SrCa3MgIn3 (R-3m)

This crystal was built from Sr4MgIn3 (R-3m) by replacing 75% of the Sr by Ca in an ordered pattern, then rearranging the Sr and Ca atoms into a pattern of space group R-3m.

How was it computed?
Structure relaxed by r2SCAN in our DFT code. Also run on that structure: the hybrid HSE06 (our DFT code). Relaxed separately: PBEsol (our DFT code).

Computing times, on virtual CPUs of a shared AMD EPYC server
Method | k-points | One run
r2SCAN (our DFT code) | 7×7×7 | 2.7 min on 2 CPUs
r2SCAN (VASP) | 7×7×7 | not given
PBEsol (our DFT code) | 7×7×7 | 2.7 min on 2 CPUs
HSE06 (our DFT code) | 7×7×7 | 2.9 min on 16 CPUs
HSE03 (our DFT code) | 7×7×7 | 2.6 min on 16 CPUs
One run is the wall time to compute the 16-atom cell from scratch, at fixed geometry with those k-points, plus any analysis of its bands, orbitals and charges, which differs between methods.

HSE06 tends to make a metal's bands too wide and its moments too large, so a GGA is often nearer to measurement. The density of states is a broadened average over interpolated bands, and can be 20% or more from the value at the Fermi level itself. The k-mesh alone can make changes of about 3% in the density of states, so its trend here is hardly resolved.

Where are the atoms?
The crystal is trigonal (R-3m). Its primitive cell in POSCAR format:
SrCa3MgIn3
1.0
-5.5325 0 0
2.7663 -4.7913 0
2.7663 -1.5971 18.1291
Mg Ca Sr In
2 6 2 6
Direct
0.0005 0.9995 0.0016
0.4981 0.5019 0.4943
0.5636 0.4364 0.6907
0.063 0.937 0.1889
0.9351 0.0649 0.8052
0.4357 0.5643 0.3071
0.689 0.311 0.0669
0.8097 0.1903 0.429
0.1876 0.8124 0.5627
0.3111 0.6889 0.9333
0.2493 0.7507 0.748
0.7493 0.2507 0.248
0.6255 0.3745 0.8765
0.1251 0.8749 0.3753
0.8732 0.1268 0.6195
0.3736 0.6264 0.1207

What is known of its stability?
At 0 K, PBEsol finds no imaginary vibration at the zone centre. In r2SCAN another ordering, of space group R3m, lies 8 meV/atom lower.

What does the calculation predict?
Formation energy (eV/atom): r2SCAN gives −0.454, PBEsol gives −0.403
Volume per atom (Å³): r2SCAN gives 30.04, PBEsol gives 28.94
Density of states within 0.4 eV of E_F (states/eV per atom): r2SCAN gives 0.49, HSE06 gives 0.42, PBEsol gives 0.54

It has no band gap in r2SCAN. It has none in HSE06 or HSE03 either.